Tetragonal LaIr2GeP from first principles

The starting structure is a calculated one from the Open Quantum Materials Database.

Structure relaxed by r2SCAN in our DFT code. Also run on that structure: the hybrid HSE06 (our DFT code) and the hybrid HISS+SOC (our DFT code). Relaxed separately: PBEsol (our DFT code).

Computing times, on virtual CPUs of a shared AMD EPYC server
Method | k-points | One run
r2SCAN (our DFT code) | 8×8×3 | 63 s on 1 CPU
r2SCAN (VASP) | 8×8×3 | not given
PBEsol (our DFT code) | 8×8×3 | 39 s on 1 CPU
MS0 (VASP) | 8×8×3 | not given
r2SCAN+SOC (our DFT code) | 8×8×3 | 1.7 min on 2 CPUs
HSE06 (our DFT code) | 8×8×3 | 62 s on 6 CPUs
HISS+SOC (our DFT code) | 8×8×3 | 6.8 min on 16 CPUs
One run is the wall time to compute the 10-atom cell from scratch, at fixed geometry with those k-points, plus any analysis of its bands, orbitals and charges, which differs between methods.

The formation energy's elemental references include orthorhombic P. HSE06 tends to make a metal's bands too wide and its moments too large, so a GGA is often nearer to measurement. HISS+SOC tends to make a metal's bands too wide and its moments too large, so a GGA is often nearer to measurement. HISS is a doubly range-separated hybrid on PBE, with exact exchange only at middle range. The density of states is a broadened average over interpolated bands, and can be 20% or more from the value at the Fermi level itself.

Tetragonal, P4/nmm (No. 129, origin choice 1), with a = 4.177 Å, c = 10.116 Å
P 2c (0, 1/2, 0.1323)
Ge 2b (0, 0, 1/2)
La 2c (1/2, 0, 0.2507)
Ir 2a (0, 0, 0), 2c (0, 1/2, 0.3614)

At 0 K, PBEsol finds no imaginary vibration at the zone centre.

Formation energy (eV/atom): r2SCAN gives −0.975, PBEsol gives −0.931
Volume per atom (Å³): r2SCAN gives 17.65, PBEsol gives 17.29
Bulk modulus (GPa): PBEsol gives 183
Density of states at E_F (states/eV per atom): r2SCAN gives 0.43, HSE06 gives 0.32, PBEsol gives 0.46, HISS+SOC gives 0.30
Shear modulus (GPa): PBEsol gives 75
Debye temperature from elasticity (K): PBEsol gives 321
Highest phonon at Γ (cm⁻¹): PBEsol gives 442

It has no band gap in r2SCAN. It has none in HSE06 or HISS+SOC either.